Tl2SnPbI6 (P4/m)

Tl2SnPbI6 was built from CsSnI3 (P4/mbm) by replacing 50% of the Sn by Pb in an ordered pattern, then replacing Cs by Tl.

How was it computed?
The geometry is from PBE (Quantum ESPRESSO, 50 Ry cutoff) under symmetry constraints. Single-point runs followed with G0W0@PBE (VASP). Values from the machine-learned potential PET-OMAD-S follow a separate relaxation.

Computing times, on virtual CPUs of a shared server
Method | k-points | One run
PBE (Quantum ESPRESSO) | 3×3×4 | 2.5 min on 2 CPUs
rSCAN (GPAW) | 3×3×4 | not given
HSEsol (VASP) | 2×2×2 | not given
G0W0@PBE (VASP) | 1×1×2 | not given
PET-OMAD-S | n/a | under 1 s on 1 CPU
One run is the wall time to compute the 10-atom cell from scratch, at fixed geometry with those k-points, plus any analysis of its bands, orbitals and charges, which differs between methods.

A machine-learned potential finds that this structure, once disturbed, distorts and gains at least 48 meV per atom. The G0W0@PBE gap is rough, as its k-mesh is coarse. Spin-orbit coupling is left out of the properties listed below, though the crystal holds I, Pb and Tl. The formation energy's elemental references include the I2 molecule.

Where are the atoms?
The crystal is tetragonal (P4/m). Its primitive cell in extended XYZ format, in Å:
10
Lattice="8.5862 0 0 0 8.5862 0 0 0 6.3237" pbc="T T T"
Pb 4.293 4.293 3.162
Sn 0 0 3.162
I 7.174 5.75 3.162
I 5.75 1.413 3.162
I 4.293 4.293 0
I 0 0 0
I 1.413 2.837 3.162
I 2.837 7.174 3.162
Tl 0 4.293 0
Tl 4.293 0 0

What does the calculation predict?
Method | Band gap (eV) | Formation energy (eV/atom) | Volume per atom (Å³) | Harmonic-mean electron mass (m_e)
PBE | 1.10 | −0.694 | 46.62 | 0.165
G0W0@PBE | 1.63 | n/a | n/a | n/a
PET-OMAD-S | n/a | −0.646 | 42.83 | n/a

In PBE the gap is direct; the valence edge is mainly I p and Sn s; the conduction edge is mainly Sn p and Pb p.

What is known of its stability?
At 0 K, PET-OMAD-S finds it unstable, with imaginary vibration at the zone centre (down to 33i cm⁻¹).